Relaxed structures: C4H11NO2S

Shear strain was applied to C4H11NO2S between [100] and [001]. The strain is the decrease of the right angle between them, in hundredths of a radian. Only the atoms relaxed in the strained cells.

C4H11NO2S (Pmn21), relaxed in r2SCAN+D3(BJ)-ATM (our DFT code):
{"group": "Pmn2_1", "cell": {"a": 7.798, "b": 6.557, "c": 6.363}, "sites": [["C", "2a", 0, 0.7804, 0.9678], ["C", "2a", 0, 0.8056, 0.7292], ["C", "4b", 0.1606, 0.8727, 0.0652], ["H", "2a", 0, 0.9686, 0.6944], ["H", "4b", 0.1109, 0.5056, 0.3418], ["H", "4b", 0.1142, 0.7381, 0.6592], ["H", "4b", 0.1583, 0.0365, 0.0351], ["H", "4b", 0.1648, 0.8502, 0.2348], ["H", "4b", 0.2228, 0.1903, 0.4966], ["N", "2a", 0, 0.4645, 0.2684], ["O", "4b", 0.1588, 0.4239, 0.9369], ["S", "2a", 0, 0.5071, 0.0177]]}

C4H11NO2S (Pmn21), +1.12% shear strain between [100] and [001], relaxed in HSE06+D3 (VASP):
{"group": "Pc", "cell": {"a": 6.383, "b": 6.557, "c": 9.965, "beta": 129.18}, "sites": [["C", "2a", 0.2247, 0.1275, 0.1617], ["C", "2a", 0.731, 0.1962, 0.0007], ["C", "2a", 0.9041, 0.1269, 0.8385], ["C", "2a", 0.9681, 0.2208, 0.0003], ["H", "2a", 0.0686, 0.1478, 0.8336], ["H", "2a", 0.1921, 0.0362, 0.6589], ["H", "2a", 0.2289, 0.4943, 0.8868], ["H", "2a", 0.274, 0.1895, 0.2801], ["H", "2a", 0.3978, 0.1495, 0.1656], ["H", "2a", 0.4514, 0.4951, 0.1115], ["H", "2a", 0.5472, 0.2636, 0.8856], ["H", "2a", 0.6955, 0.0334, 0.0006], ["H", "2a", 0.7198, 0.1895, 0.7204], ["H", "2a", 0.7745, 0.2638, 0.1157], ["H", "2a", 0.8759, 0.0365, 0.3415], ["N", "2a", 0.2658, 0.4687, 0.4992], ["O", "2a", 0.0966, 0.425, 0.6585], ["O", "2a", 0.782, 0.4259, 0.3412], ["S", "2a", 0.0188, 0.4917, 0.9997]]}

C4H11NO2S (Pmn21), +1.12% shear strain between [100] and [001], relaxed in rVV10 (our DFT code):
{"group": "Pc", "cell": {"a": 6.357, "b": 6.518, "c": 10.003, "beta": 128.81}, "sites": [["C", "2a", 0.2251, 0.1246, 0.1618], ["C", "2a", 0.7268, 0.1944, 0.0007], ["C", "2a", 0.9037, 0.1242, 0.838], ["C", "2a", 0.9668, 0.2174, 0.0002], ["H", "2a", 0.0703, 0.1451, 0.8335], ["H", "2a", 0.1927, 0.0412, 0.6602], ["H", "2a", 0.2366, 0.4954, 0.8878], ["H", "2a", 0.2733, 0.1889, 0.2796], ["H", "2a", 0.3995, 0.1466, 0.1652], ["H", "2a", 0.4574, 0.4963, 0.1113], ["H", "2a", 0.543, 0.2631, 0.8857], ["H", "2a", 0.6899, 0.0297, 0.0008], ["H", "2a", 0.7195, 0.1892, 0.7208], ["H", "2a", 0.7703, 0.2634, 0.1157], ["H", "2a", 0.8731, 0.0413, 0.3397], ["N", "2a", 0.2741, 0.4588, 0.4995], ["O", "2a", 0.0973, 0.4161, 0.6609], ["O", "2a", 0.7784, 0.4169, 0.3388], ["S", "2a", 0.0192, 0.4973, 0.9998]]}

C4H11NO2S (Pmn21), +1.12% shear strain between [100] and [001], relaxed in r2SCAN+D3(BJ) (our DFT code):
{"group": "Pc", "cell": {"a": 6.251, "b": 6.527, "c": 9.974, "beta": 128.16}, "sites": [["C", "2a", 0.2252, 0.1259, 0.1596], ["C", "2a", 0.7251, 0.1914, 0.0005], ["C", "2a", 0.909, 0.1254, 0.8404], ["C", "2a", 0.9676, 0.2179, 0.0002], ["H", "2a", 0.0775, 0.1478, 0.8364], ["H", "2a", 0.1935, 0.0388, 0.6573], ["H", "2a", 0.2365, 0.4956, 0.8891], ["H", "2a", 0.2699, 0.1885, 0.2758], ["H", "2a", 0.4011, 0.1496, 0.1632], ["H", "2a", 0.4545, 0.4963, 0.1097], ["H", "2a", 0.5416, 0.2586, 0.8868], ["H", "2a", 0.6907, 0.0276, 0.0007], ["H", "2a", 0.7251, 0.1889, 0.7246], ["H", "2a", 0.7656, 0.2593, 0.1139], ["H", "2a", 0.8803, 0.0391, 0.3427], ["N", "2a", 0.2708, 0.4628, 0.4995], ["O", "2a", 0.0897, 0.424, 0.6578], ["O", "2a", 0.777, 0.4246, 0.342], ["S", "2a", 0.0161, 0.4926, 0.9998]]}

C4H11NO2S (Pmn21), +1.12% shear strain between [100] and [001], relaxed in r2SCAN+D3(BJ)-ATM (our DFT code):
{"group": "Pc", "cell": {"a": 6.356, "b": 6.557, "c": 10.01, "beta": 128.77}, "sites": [["C", "2a", 0.2241, 0.1272, 0.1605], ["C", "2a", 0.729, 0.194, 0.0001], ["C", "2a", 0.9068, 0.1271, 0.8396], ["C", "2a", 0.968, 0.2194, 0.0001], ["H", "2a", 0.0727, 0.1489, 0.8355], ["H", "2a", 0.1925, 0.0367, 0.6579], ["H", "2a", 0.2323, 0.4943, 0.889], ["H", "2a", 0.2699, 0.1895, 0.2771], ["H", "2a", 0.398, 0.1507, 0.1648], ["H", "2a", 0.4512, 0.4948, 0.1106], ["H", "2a", 0.5463, 0.2612, 0.8858], ["H", "2a", 0.6944, 0.031, 0.0002], ["H", "2a", 0.7238, 0.1907, 0.7232], ["H", "2a", 0.7711, 0.2617, 0.114], ["H", "2a", 0.878, 0.0366, 0.3416], ["N", "2a", 0.2682, 0.4645, 0.4999], ["O", "2a", 0.0936, 0.4241, 0.6588], ["O", "2a", 0.7796, 0.4243, 0.3414], ["S", "2a", 0.0174, 0.4927, 0]]}

C4H11NO2S (Pmn21), +2.25% shear strain between [100] and [001], relaxed in HSE06+D3 (VASP):
{"group": "Pc", "cell": {"a": 6.383, "b": 6.557, "c": 9.91, "beta": 128.8}, "sites": [["C", "2a", 0.2234, 0.1279, 0.1618], ["C", "2a", 0.7314, 0.1961, 0.001], ["C", "2a", 0.9059, 0.1268, 0.8386], ["C", "2a", 0.9684, 0.2208, 0.0005], ["H", "2a", 0.0703, 0.1469, 0.8337], ["H", "2a", 0.1915, 0.036, 0.6589], ["H", "2a", 0.2293, 0.494, 0.8861], ["H", "2a", 0.2711, 0.1894, 0.2804], ["H", "2a", 0.3961, 0.1506, 0.1655], ["H", "2a", 0.4494, 0.4957, 0.1108], ["H", "2a", 0.5491, 0.2633, 0.8858], ["H", "2a", 0.6961, 0.0334, 0.0011], ["H", "2a", 0.7234, 0.1897, 0.7207], ["H", "2a", 0.7732, 0.2639, 0.116], ["H", "2a", 0.8768, 0.0366, 0.3415], ["N", "2a", 0.2651, 0.4685, 0.4986], ["O", "2a", 0.0948, 0.4246, 0.6584], ["O", "2a", 0.7832, 0.4262, 0.3411], ["S", "2a", 0.0185, 0.4918, 0.9995]]}

C4H11NO2S (Pmn21), +2.25% shear strain between [100] and [001], relaxed in rVV10 (our DFT code):
{"group": "Pc", "cell": {"a": 6.357, "b": 6.518, "c": 9.947, "beta": 128.42}, "sites": [["C", "2a", 0.2237, 0.1251, 0.1621], ["C", "2a", 0.727, 0.1943, 0.0009], ["C", "2a", 0.9057, 0.1237, 0.8383], ["C", "2a", 0.967, 0.2174, 0.0004], ["H", "2a", 0.0723, 0.1438, 0.8337], ["H", "2a", 0.1922, 0.0409, 0.6605], ["H", "2a", 0.2374, 0.4947, 0.8873], ["H", "2a", 0.27, 0.1889, 0.2799], ["H", "2a", 0.3978, 0.148, 0.1654], ["H", "2a", 0.4555, 0.4968, 0.1108], ["H", "2a", 0.5447, 0.2626, 0.8857], ["H", "2a", 0.6903, 0.0296, 0.0012], ["H", "2a", 0.7233, 0.189, 0.721], ["H", "2a", 0.7686, 0.2636, 0.1157], ["H", "2a", 0.8742, 0.0417, 0.34], ["N", "2a", 0.2735, 0.4588, 0.4989], ["O", "2a", 0.0952, 0.4156, 0.6605], ["O", "2a", 0.7796, 0.4176, 0.3384], ["S", "2a", 0.0188, 0.4973, 0.9994]]}

C4H11NO2S (Pmn21), +2.25% shear strain between [100] and [001], relaxed in r2SCAN+D3(BJ) (our DFT code):
{"group": "Pc", "cell": {"a": 6.251, "b": 6.527, "c": 9.919, "beta": 127.76}, "sites": [["C", "2a", 0.2236, 0.1262, 0.1598], ["C", "2a", 0.7254, 0.1914, 0.0008], ["C", "2a", 0.9109, 0.125, 0.8406], ["C", "2a", 0.9678, 0.2179, 0.0004], ["H", "2a", 0.0795, 0.1467, 0.8365], ["H", "2a", 0.1928, 0.0386, 0.6573], ["H", "2a", 0.2372, 0.4952, 0.8885], ["H", "2a", 0.2666, 0.1884, 0.276], ["H", "2a", 0.3994, 0.1507, 0.1633], ["H", "2a", 0.4526, 0.4967, 0.1091], ["H", "2a", 0.5433, 0.2582, 0.8868], ["H", "2a", 0.6911, 0.0276, 0.0013], ["H", "2a", 0.729, 0.189, 0.7248], ["H", "2a", 0.764, 0.2597, 0.114], ["H", "2a", 0.8813, 0.0393, 0.3428], ["N", "2a", 0.2702, 0.4629, 0.4989], ["O", "2a", 0.0879, 0.4236, 0.6577], ["O", "2a", 0.7784, 0.425, 0.3418], ["S", "2a", 0.0158, 0.4926, 0.9995]]}

C4H11NO2S (Pmn21), +2.25% shear strain between [100] and [001], relaxed in r2SCAN+D3(BJ)-ATM (our DFT code):
{"group": "Pc", "cell": {"a": 6.357, "b": 6.557, "c": 9.955, "beta": 128.38}, "sites": [["C", "2a", 0.2224, 0.1275, 0.1606], ["C", "2a", 0.7291, 0.1941, 0.0002], ["C", "2a", 0.9088, 0.1269, 0.8396], ["C", "2a", 0.9681, 0.2195, 0.0002], ["H", "2a", 0.0749, 0.148, 0.8357], ["H", "2a", 0.1915, 0.0366, 0.6578], ["H", "2a", 0.2333, 0.494, 0.8887], ["H", "2a", 0.2662, 0.1892, 0.2773], ["H", "2a", 0.3961, 0.1517, 0.1649], ["H", "2a", 0.4496, 0.4951, 0.1103], ["H", "2a", 0.548, 0.261, 0.8857], ["H", "2a", 0.6946, 0.0311, 0.0004], ["H", "2a", 0.7278, 0.1912, 0.7233], ["H", "2a", 0.7693, 0.2621, 0.1139], ["H", "2a", 0.8788, 0.0365, 0.3415], ["N", "2a", 0.268, 0.4644, 0.4996], ["O", "2a", 0.0919, 0.4239, 0.6588], ["O", "2a", 0.7813, 0.4245, 0.3414], ["S", "2a", 0.0173, 0.4928, 0.9999]]}

C4H11NO2S (Pmn21), +3.38% shear strain between [100] and [001], relaxed in HSE06+D3 (VASP) (doubtful: two programs disagree under rVV10):
{"group": "Pc", "cell": {"a": 6.384, "b": 6.557, "c": 9.854, "beta": 128.41}, "sites": [["C", "2a", 0.222, 0.1282, 0.162], ["C", "2a", 0.7317, 0.196, 0.0014], ["C", "2a", 0.9077, 0.1265, 0.8387], ["C", "2a", 0.9686, 0.2208, 0.0007], ["H", "2a", 0.072, 0.146, 0.8336], ["H", "2a", 0.191, 0.0358, 0.659], ["H", "2a", 0.2297, 0.4937, 0.8854], ["H", "2a", 0.2682, 0.1893, 0.2807], ["H", "2a", 0.3943, 0.1516, 0.1655], ["H", "2a", 0.4474, 0.4963, 0.1101], ["H", "2a", 0.5509, 0.263, 0.886], ["H", "2a", 0.6965, 0.0333, 0.0015], ["H", "2a", 0.727, 0.1898, 0.7209], ["H", "2a", 0.7718, 0.264, 0.1162], ["H", "2a", 0.8778, 0.0367, 0.3417], ["N", "2a", 0.2644, 0.4684, 0.498], ["O", "2a", 0.0932, 0.4243, 0.6583], ["O", "2a", 0.7844, 0.4266, 0.341], ["S", "2a", 0.0182, 0.4917, 0.9993]]}

C4H11NO2S (Pmn21), +3.38% shear strain between [100] and [001], relaxed in rVV10 (our DFT code) (doubtful: two programs disagree under rVV10):
{"group": "Pc", "cell": {"a": 6.358, "b": 6.518, "c": 9.892, "beta": 128.03}, "sites": [["C", "2a", 0.2221, 0.1253, 0.1622], ["C", "2a", 0.7271, 0.1941, 0.001], ["C", "2a", 0.9076, 0.1232, 0.8384], ["C", "2a", 0.9672, 0.2172, 0.0006], ["H", "2a", 0.0743, 0.1427, 0.8338], ["H", "2a", 0.1917, 0.0408, 0.6606], ["H", "2a", 0.2385, 0.4943, 0.887], ["H", "2a", 0.2667, 0.1886, 0.2802], ["H", "2a", 0.3961, 0.1491, 0.1654], ["H", "2a", 0.4537, 0.4974, 0.1105], ["H", "2a", 0.5464, 0.2621, 0.8856], ["H", "2a", 0.6906, 0.0294, 0.0013], ["H", "2a", 0.7271, 0.1888, 0.7212], ["H", "2a", 0.7667, 0.2635, 0.1156], ["H", "2a", 0.8755, 0.042, 0.3402], ["N", "2a", 0.273, 0.4588, 0.4986], ["O", "2a", 0.0931, 0.4153, 0.6603], ["O", "2a", 0.781, 0.4182, 0.3382], ["S", "2a", 0.0184, 0.4971, 0.9992]]}

C4H11NO2S (Pmn21), +3.38% shear strain between [100] and [001], relaxed in r2SCAN+D3(BJ) (our DFT code) (doubtful: two programs disagree under rVV10):
{"group": "Pc", "cell": {"a": 6.251, "b": 6.527, "c": 9.864, "beta": 127.37}, "sites": [["C", "2a", 0.2222, 0.1266, 0.16], ["C", "2a", 0.7258, 0.1913, 0.0011], ["C", "2a", 0.9127, 0.1246, 0.8407], ["C", "2a", 0.9679, 0.2179, 0.0006], ["H", "2a", 0.0812, 0.1457, 0.8365], ["H", "2a", 0.1924, 0.0384, 0.6574], ["H", "2a", 0.2378, 0.4948, 0.8879], ["H", "2a", 0.2635, 0.1882, 0.2763], ["H", "2a", 0.3976, 0.1519, 0.1633], ["H", "2a", 0.4506, 0.4973, 0.1085], ["H", "2a", 0.5452, 0.2577, 0.887], ["H", "2a", 0.6918, 0.0275, 0.0019], ["H", "2a", 0.7326, 0.189, 0.725], ["H", "2a", 0.7626, 0.2599, 0.1142], ["H", "2a", 0.8823, 0.0395, 0.343], ["N", "2a", 0.2695, 0.4627, 0.4983], ["O", "2a", 0.086, 0.4233, 0.6575], ["O", "2a", 0.7797, 0.4254, 0.3416], ["S", "2a", 0.0155, 0.4926, 0.9993]]}

C4H11NO2S (Pmn21), +3.38% shear strain between [100] and [001], relaxed in r2SCAN+D3(BJ)-ATM (our DFT code):
{"group": "Pc", "cell": {"a": 6.357, "b": 6.557, "c": 9.899, "beta": 127.99}, "sites": [["C", "2a", 0.2206, 0.1276, 0.1607], ["C", "2a", 0.7292, 0.1941, 0.0002], ["C", "2a", 0.9107, 0.1268, 0.8397], ["C", "2a", 0.9682, 0.2195, 0.0004], ["H", "2a", 0.077, 0.1471, 0.8359], ["H", "2a", 0.1904, 0.0366, 0.6576], ["H", "2a", 0.2344, 0.4937, 0.8885], ["H", "2a", 0.2626, 0.1887, 0.2775], ["H", "2a", 0.3942, 0.1526, 0.165], ["H", "2a", 0.448, 0.4953, 0.1101], ["H", "2a", 0.5496, 0.2608, 0.8855], ["H", "2a", 0.6948, 0.0311, 0.0006], ["H", "2a", 0.7319, 0.1916, 0.7234], ["H", "2a", 0.7675, 0.2624, 0.1138], ["H", "2a", 0.8796, 0.0365, 0.3414], ["N", "2a", 0.2678, 0.4644, 0.4994], ["O", "2a", 0.0902, 0.4237, 0.6589], ["O", "2a", 0.783, 0.4246, 0.3414], ["S", "2a", 0.0172, 0.4928, 0.9998]]}
